Crystal record: Zr2NiCo3 (R-3m)

Zr2NiCo3 was modelled from Zr2FeCo3 (R-3m) by replacing Fe by Ni.

We optimised the atoms and lattice with plane-wave PBE in VASP, keeping the symmetry. For comparison we relaxed it with the machine-learned potential MACE-MPA-0.

Computing times, on virtual CPUs of a shared server
Method | k-points | One run
PBE (VASP) | 9×9×9 | 2.7 min on 4 CPUs
MACE-MPA-0 | n/a | under 1 s on 1 CPU
One run is the wall time to compute the 6-atom cell from scratch, at fixed geometry with those k-points, plus any analysis of its bands, orbitals and charges, which differs between methods.

The density of states is a broadened average over interpolated bands, and can be 20% or more from the value at the Fermi level itself. Bulk Zr2NiCo3 was computed with parallel spins. At its relaxed geometry under PBE, one antiparallel start ends within 15 meV per magnetic atom, so the true order is left open.

The crystal is trigonal (R-3m). Its primitive cell in extended XYZ format, in Å:
6
Lattice="2.4487 1.4137 3.9789 -2.4487 1.4137 3.9789 0 -2.8275 3.9789" pbc="T T T"
Ni 0 0 5.968
Co -1.224 -0.707 3.979
Co 1.224 -0.707 3.979
Co 0 1.414 3.979
Zr 0 0 1.483
Zr 0 0 10.454

Property | Method and value
Formation energy (eV/atom) | PBE gives −0.345, MACE-MPA-0 gives −0.341
Spin moment per atom (μB) | PBE gives 0.19
Volume per atom (Å³) | PBE gives 13.77, MACE-MPA-0 gives 13.86
Bulk modulus (GPa) | MACE-MPA-0 gives 174
Density of states at E_F (states/eV per atom) | PBE gives 1.24

It has no band gap in PBE, and the states at the Fermi level are mainly Co d.

At 0 K, MACE-MPA-0 finds no imaginary vibration in a supercell of 48 atoms.